Relaxed structures: Hf2PdNi3Al2

One point defect at a time was put into Hf2PdNi3Al2: Pd-on-Ni antisite (site 1 of 3); Al-on-Hf antisite; Ni-on-Hf antisite. The perfect cell has 32 atoms. Its lattice was held, and the atoms relaxed.

Hf2PdNi3Al2 (P-4m2), relaxed in PBEsol:
{"group": "P-4m2", "cell": {"a": 4.319, "c": 6.13}, "sites": [["Al", "2g", 0, 0.5, 0.7543], ["Hf", "2g", 0, 0.5, 0.2381], ["Ni", "1a", 0, 0, 0], ["Ni", "1b", 0.5, 0.5, 0], ["Ni", "1c", 0.5, 0.5, 0.5], ["Pd", "1d", 0, 0, 0.5]]}

Hf2PdNi3Al2 (P-4m2), relaxed in r2SCAN+rVV10:
{"group": "P-4m2", "cell": {"a": 4.319, "c": 6.145}, "sites": [["Al", "2g", 0, 0.5, 0.7546], ["Hf", "2g", 0, 0.5, 0.2381], ["Ni", "1a", 0, 0, 0], ["Ni", "1b", 0.5, 0.5, 0], ["Ni", "1c", 0.5, 0.5, 0.5], ["Pd", "1d", 0, 0, 0.5]]}

A neutral Pd-on-Ni antisite (site 1 of 3) in Hf2PdNi3Al2 (P-4m2), 32-atom cell, relaxed in r2SCAN:
{"group": "I-4m2", "cell": {"a": 8.663, "c": 12.327}, "sites": [["Al", "8i", 0, 0.2481, 0.3782], ["Al", "8i", 0, 0.2539, 0.8753], ["Hf", "8i", 0, 0.2492, 0.6193], ["Hf", "8i", 0, 0.2559, 0.1213], ["Ni", "2b", 0, 0, 0.5], ["Ni", "4f", 0, 0.5, 0.5019], ["Ni", "8g", 0.2496, 0.2496, 0.5], ["Ni", "8h", 0.2496, 0.2504, 0.25], ["Pd", "2a", 0, 0, 0], ["Pd", "2c", 0, 0.5, 0.25], ["Pd", "2d", 0, 0.5, 0.75], ["Pd", "4e", 0, 0, 0.2488]]}

A neutral Pd-on-Ni antisite (site 1 of 3) in Hf2PdNi3Al2 (P-4m2), 32-atom cell, relaxed in PBEsol:
{"group": "I-4m2", "cell": {"a": 8.638, "c": 12.26}, "sites": [["Al", "8i", 0, 0.2481, 0.378], ["Al", "8i", 0, 0.2539, 0.8752], ["Hf", "8i", 0, 0.2491, 0.6193], ["Hf", "8i", 0, 0.256, 0.1213], ["Ni", "2b", 0, 0, 0.5], ["Ni", "4f", 0, 0.5, 0.5021], ["Ni", "8g", 0.2498, 0.2498, 0.5], ["Ni", "8h", 0.2497, 0.2503, 0.25], ["Pd", "2a", 0, 0, 0], ["Pd", "2c", 0, 0.5, 0.25], ["Pd", "2d", 0, 0.5, 0.75], ["Pd", "4e", 0, 0, 0.2484]]}

A neutral Pd-on-Ni antisite (site 1 of 3) in Hf2PdNi3Al2 (P-4m2), 32-atom cell, relaxed in r2SCAN+rVV10:
{"group": "I-4m2", "cell": {"a": 8.638, "c": 12.29}, "sites": [["Al", "8i", 0, 0.2481, 0.8781], ["Al", "8i", 0, 0.2539, 0.3753], ["Hf", "8i", 0, 0.2492, 0.1192], ["Hf", "8i", 0, 0.2559, 0.6214], ["Ni", "2a", 0, 0, 0], ["Ni", "4f", 0, 0.5, 0.0019], ["Ni", "8g", 0.2497, 0.2497, 0], ["Ni", "8h", 0.2497, 0.2503, 0.75], ["Pd", "2b", 0, 0, 0.5], ["Pd", "2c", 0, 0.5, 0.25], ["Pd", "2d", 0, 0.5, 0.75], ["Pd", "4e", 0, 0, 0.2512]]}

A neutral Al-on-Hf antisite in Hf2PdNi3Al2 (P-4m2), 32-atom cell, relaxed in r2SCAN:
32
Lattice="0 8.6625 0 -8.6625 0 0 4.3313 4.3313 6.1636" pbc="T T T"
Ni 0 0.068 0.043
Ni -6.57 2.166 0.034
Ni -2.092 2.166 0.034
Ni -4.331 4.331 0.005
Ni 0 4.264 0.043
Ni -6.504 6.497 0.021
Ni -2.159 6.497 0.021
Ni -4.331 8.662 0.005
Al 0 2.166 1.435
Hf -4.331 2.166 1.456
Al -6.492 4.328 1.507
Al -2.17 4.328 1.507
Hf -4.331 6.497 1.493
Hf 0 6.497 1.496
Al -6.492 8.666 1.507
Al -2.17 8.666 1.507
Ni -2.125 2.166 3.031
Ni 2.125 2.166 3.031
Pd 0 4.195 2.985
Pd 0 8.798 2.985
Pd -4.331 4.312 3.1
Ni -2.165 6.497 3.099
Ni 2.165 6.497 3.099
Pd -4.331 8.682 3.1
Al 0 6.497 4.623
Hf -2.149 4.327 4.69
Hf 2.149 4.327 4.69
Al -4.331 6.497 4.675
Hf -2.149 8.667 4.69
Hf 2.149 8.667 4.69
Al -4.331 10.828 4.674
Al 0 10.828 4.691

A neutral Al-on-Hf antisite in Hf2PdNi3Al2 (P-4m2), 32-atom cell, relaxed in PBEsol:
32
Lattice="0 8.6382 0 -8.6382 0 0 4.3191 4.3191 6.1298" pbc="T T T"
Ni 0 0.069 0.043
Ni -6.55 2.16 0.032
Ni -2.089 2.16 0.032
Ni -4.319 4.318 0.005
Ni 0 4.251 0.043
Ni -6.487 6.479 0.017
Ni -2.152 6.479 0.017
Ni -4.319 8.639 0.005
Hf -4.319 2.16 1.448
Al 0 2.16 1.433
Al -6.47 4.32 1.501
Al -2.168 4.32 1.501
Hf -4.319 6.479 1.483
Hf 0 6.479 1.486
Al -6.47 8.637 1.501
Al -2.168 8.637 1.501
Ni -2.12 2.16 3.018
Ni 2.12 2.16 3.018
Pd 0 4.189 2.971
Pd 0 8.768 2.971
Pd -4.319 4.299 3.084
Ni -2.16 6.479 3.081
Ni 2.16 6.479 3.081
Pd -4.319 8.658 3.084
Al -4.319 6.479 4.64
Al 0 6.479 4.594
Al -4.319 10.798 4.646
Hf -2.143 4.315 4.664
Hf 2.143 4.315 4.664
Hf -2.143 8.642 4.664
Hf 2.143 8.642 4.664
Al 0 10.798 4.662

A neutral Al-on-Hf antisite in Hf2PdNi3Al2 (P-4m2), 32-atom cell, relaxed in r2SCAN+rVV10:
32
Lattice="0 8.638 0 -8.638 0 0 4.319 4.319 6.1451" pbc="T T T"
Ni 0 0.067 0.042
Ni -6.551 2.16 0.033
Ni -2.087 2.16 0.033
Ni -4.319 4.319 0.005
Ni 0 4.252 0.042
Ni -6.485 6.479 0.02
Ni -2.153 6.479 0.02
Ni -4.319 8.638 0.005
Al 0 2.16 1.432
Hf -4.319 2.16 1.451
Al -6.474 4.316 1.502
Al -2.164 4.316 1.502
Hf -4.319 6.479 1.488
Hf 0 6.479 1.492
Al -6.474 8.641 1.502
Al -2.164 8.641 1.502
Ni -2.12 2.16 3.024
Ni 2.12 2.16 3.024
Pd 0 4.186 2.979
Pd 0 8.771 2.979
Pd -4.319 4.3 3.09
Ni -2.16 6.479 3.089
Ni 2.16 6.479 3.089
Pd -4.319 8.657 3.09
Al 0 6.479 4.609
Hf -2.143 4.315 4.675
Hf 2.143 4.315 4.675
Al -4.319 6.479 4.66
Hf -2.143 8.642 4.675
Hf 2.143 8.642 4.675
Al -4.319 10.798 4.66
Al 0 10.798 4.675

A neutral Ni-on-Hf antisite in Hf2PdNi3Al2 (P-4m2), 32-atom cell, relaxed in r2SCAN:
32
Lattice="0 8.6625 0 -8.6625 0 0 4.3313 4.3313 6.1636" pbc="T T T"
Ni -4.331 4.369 0.096
Ni -6.484 6.497 0.122
Ni -2.178 6.497 0.122
Ni -4.331 8.625 0.096
Ni 0 2.166 1.169
Hf -4.331 2.166 1.492
Al -6.523 4.294 1.481
Al -2.139 4.294 1.481
Al -6.523 8.7 1.481
Al -2.139 8.7 1.481
Hf -4.331 6.497 1.599
Hf 0 6.497 1.591
Ni -2.034 2.166 2.921
Ni 2.034 2.166 2.921
Pd 0 4.039 2.895
Pd 0 8.954 2.895
Pd -4.331 4.296 3.153
Ni -2.166 6.497 3.195
Ni 2.166 6.497 3.195
Pd -4.331 8.698 3.153
Al 0 6.497 4.65
Hf -2.105 4.289 4.662
Hf 2.105 4.289 4.662
Hf -2.105 8.705 4.662
Hf 2.105 8.705 4.662
Al -4.331 10.828 4.725
Al -4.331 6.497 4.792
Al 0 10.828 4.753
Ni -2.118 6.497 6.111
Ni 2.118 6.497 6.111
Ni -4.331 8.738 6.141
Ni -4.331 12.918 6.141

A neutral Ni-on-Hf antisite in Hf2PdNi3Al2 (P-4m2), 32-atom cell, relaxed in PBEsol:
32
Lattice="0 8.6382 0 -8.6382 0 0 4.3191 4.3191 6.1298" pbc="T T T"
Ni -4.319 4.351 0.097
Ni -6.469 6.479 0.115
Ni -2.169 6.479 0.115
Ni -4.319 8.606 0.097
Ni 0 2.16 1.168
Hf -4.319 2.16 1.491
Al -6.503 4.285 1.477
Al -2.136 4.285 1.477
Al -6.503 8.673 1.477
Al -2.136 8.673 1.477
Hf -4.319 6.479 1.586
Hf 0 6.479 1.58
Ni -2.017 2.16 2.907
Ni 2.018 2.16 2.907
Pd 0 4.034 2.881
Pd 0 8.923 2.881
Pd -4.319 4.289 3.137
Pd -4.319 8.668 3.137
Ni -2.163 6.479 3.172
Ni 2.163 6.479 3.172
Hf -2.098 4.278 4.637
Hf 2.098 4.278 4.637
Al 0 6.479 4.62
Hf -2.098 8.679 4.637
Hf 2.098 8.679 4.637
Al -4.319 10.798 4.692
Al 0 10.798 4.723
Al -4.319 6.479 4.765
Ni -2.109 6.479 6.081
Ni 2.109 6.479 6.081
Ni -4.319 8.712 6.107
Ni -4.319 12.883 6.107

A neutral Ni-on-Hf antisite in Hf2PdNi3Al2 (P-4m2), 32-atom cell, relaxed in r2SCAN+rVV10:
32
Lattice="0 8.638 0 -8.638 0 0 4.319 4.319 6.1451" pbc="T T T"
Ni -4.319 4.354 0.094
Ni -6.467 6.479 0.118
Ni -2.171 6.479 0.118
Ni -4.319 8.603 0.094
Ni 0 2.16 1.173
Hf -4.319 2.16 1.488
Al -6.504 4.283 1.478
Al -2.134 4.283 1.478
Al -6.504 8.674 1.478
Al -2.134 8.674 1.478
Hf -4.319 6.479 1.59
Hf 0 6.479 1.585
Ni -2.03 2.16 2.916
Ni 2.03 2.16 2.916
Pd 0 4.032 2.889
Pd 0 8.925 2.889
Pd -4.319 4.286 3.142
Pd -4.319 8.671 3.142
Ni -2.162 6.479 3.181
Ni 2.162 6.479 3.181
Hf -2.099 4.278 4.649
Hf 2.099 4.278 4.649
Al 0 6.479 4.634
Hf -2.099 8.679 4.649
Hf 2.099 8.679 4.649
Al -4.319 10.798 4.708
Al 0 10.798 4.737
Al -4.319 6.479 4.776
Ni -2.116 6.479 6.097
Ni 2.116 6.479 6.097
Ni -4.319 8.709 6.124
Ni -4.319 12.886 6.124
